Relaxed structures: CV2

Superlattices of CV2 and CMo2 were built with (0001) interfaces. Each has n planes of V and then n of Mo, and n was varied. Each stands free: its atoms and lattice relaxed, so the two kinds of layer share one in-plane lattice. The two pure crystals are given unstrained, in the same structure.

CVMo (P3m1), 1 + 1 superlattice, relaxed in r2SCAN (VASP):
{"group": "P3m1", "cell": {"a": 2.973, "c": 4.565}, "sites": [["C", "1a", 0, 0, 0.9882], ["Mo", "1b", "1/3", "2/3", 0.2584], ["V", "1c", "2/3", "1/3", 0.7534]]}

CVMo (P3m1), 1 + 1 superlattice, relaxed in PBEsol (GPAW):
{"group": "P3m1", "cell": {"a": 2.958, "c": 4.536}, "sites": [["C", "1a", 0, 0, 0.9899], ["Mo", "1b", "1/3", "2/3", 0.2566], ["V", "1c", "2/3", "1/3", 0.7535]]}

CVMo (P3m1), 1 + 1 superlattice, relaxed in AM05 (SIESTA):
{"group": "P3m1", "cell": {"a": 2.954, "c": 4.543}, "sites": [["C", "1a", 0, 0, 0.989], ["Mo", "1b", "1/3", "2/3", 0.2572], ["V", "1c", "2/3", "1/3", 0.7538]]}

CVMo (P-3m1), 2 + 2 superlattice, relaxed in PBEsol (GPAW):
{"group": "P-3m1", "cell": {"a": 2.96, "c": 9.08}, "sites": [["C", "2c", 0, 0, 0.2617], ["Mo", "2d", "1/3", "2/3", 0.8724], ["V", "2d", "1/3", "2/3", 0.3781]]}

CVMo (P-3m1), 2 + 2 superlattice, relaxed in AM05 (SIESTA):
{"group": "P-3m1", "cell": {"a": 2.957, "c": 9.087}, "sites": [["C", "2c", 0, 0, 0.2624], ["Mo", "2d", "1/3", "2/3", 0.8726], ["V", "2d", "1/3", "2/3", 0.3783]]}

CVMo (P3m1), 3 + 3 superlattice, relaxed in r2SCAN (VASP):
{"group": "P3m1", "cell": {"a": 2.974, "c": 13.737}, "sites": [["C", "1a", 0, 0, 0.3375], ["C", "1a", 0, 0, 0.6699], ["C", "1a", 0, 0, 0.9886], ["Mo", "1b", "1/3", "2/3", 0.0797], ["Mo", "1b", "1/3", "2/3", 0.4249], ["Mo", "1c", "2/3", "1/3", 0.2488], ["V", "1b", "1/3", "2/3", 0.7498], ["V", "1c", "2/3", "1/3", 0.5889], ["V", "1c", "2/3", "1/3", 0.912]]}

CVMo (P3m1), 3 + 3 superlattice, relaxed in PBEsol (GPAW):
{"group": "P3m1", "cell": {"a": 2.958, "c": 13.649}, "sites": [["C", "1a", 0, 0, 0.3371], ["C", "1a", 0, 0, 0.6697], ["C", "1a", 0, 0, 0.9897], ["Mo", "1b", "1/3", "2/3", 0.0797], ["Mo", "1b", "1/3", "2/3", 0.4242], ["Mo", "1c", "2/3", "1/3", 0.2486], ["V", "1b", "1/3", "2/3", 0.7497], ["V", "1c", "2/3", "1/3", 0.5889], ["V", "1c", "2/3", "1/3", 0.9124]]}

CVMo (P3m1), 3 + 3 superlattice, relaxed in AM05 (SIESTA):
{"group": "P3m1", "cell": {"a": 2.954, "c": 13.664}, "sites": [["C", "1a", 0, 0, 0.3371], ["C", "1a", 0, 0, 0.6699], ["C", "1a", 0, 0, 0.9892], ["Mo", "1b", "1/3", "2/3", 0.0797], ["Mo", "1b", "1/3", "2/3", 0.4245], ["Mo", "1c", "2/3", "1/3", 0.2485], ["V", "1b", "1/3", "2/3", 0.7496], ["V", "1c", "2/3", "1/3", 0.5892], ["V", "1c", "2/3", "1/3", 0.9123]]}

CVMo (P-3m1), 4 + 4 superlattice, relaxed in r2SCAN (VASP):
{"group": "P-3m1", "cell": {"a": 2.973, "c": 18.34}, "sites": [["C", "1a", 0, 0, 0], ["C", "1b", 0, 0, 0.5], ["C", "2c", 0, 0, 0.261], ["Mo", "2d", "1/3", "2/3", 0.0657], ["Mo", "2d", "1/3", "2/3", 0.8073], ["V", "2d", "1/3", "2/3", 0.3186], ["V", "2d", "1/3", "2/3", 0.5603]]}

CVMo (P-3m1), 4 + 4 superlattice, relaxed in PBEsol (GPAW):
{"group": "P-3m1", "cell": {"a": 2.957, "c": 18.224}, "sites": [["C", "1a", 0, 0, 0], ["C", "1b", 0, 0, 0.5], ["C", "2c", 0, 0, 0.2601], ["Mo", "2d", "1/3", "2/3", 0.0656], ["Mo", "2d", "1/3", "2/3", 0.8074], ["V", "2d", "1/3", "2/3", 0.3181], ["V", "2d", "1/3", "2/3", 0.5603]]}

CVMo (P-3m1), 4 + 4 superlattice, relaxed in AM05 (SIESTA):
{"group": "P-3m1", "cell": {"a": 2.953, "c": 18.241}, "sites": [["C", "1a", 0, 0, 0], ["C", "1b", 0, 0, 0.5], ["C", "2c", 0, 0, 0.2605], ["Mo", "2d", "1/3", "2/3", 0.0658], ["Mo", "2d", "1/3", "2/3", 0.8073], ["V", "2d", "1/3", "2/3", 0.3183], ["V", "2d", "1/3", "2/3", 0.5601]]}

CMo2 (P-3m1), relaxed in r2SCAN (VASP):
{"group": "P-3m1", "cell": {"a": 3.056, "c": 4.649}, "sites": [["C", "1a", 0, 0, 0], ["Mo", "2d", "1/3", "2/3", 0.2505]]}

CMo2 (P-3m1), relaxed in PBEsol (GPAW):
{"group": "P-3m1", "cell": {"a": 3.031, "c": 4.618}, "sites": [["C", "1a", 0, 0, 0], ["Mo", "2d", "1/3", "2/3", 0.2509]]}
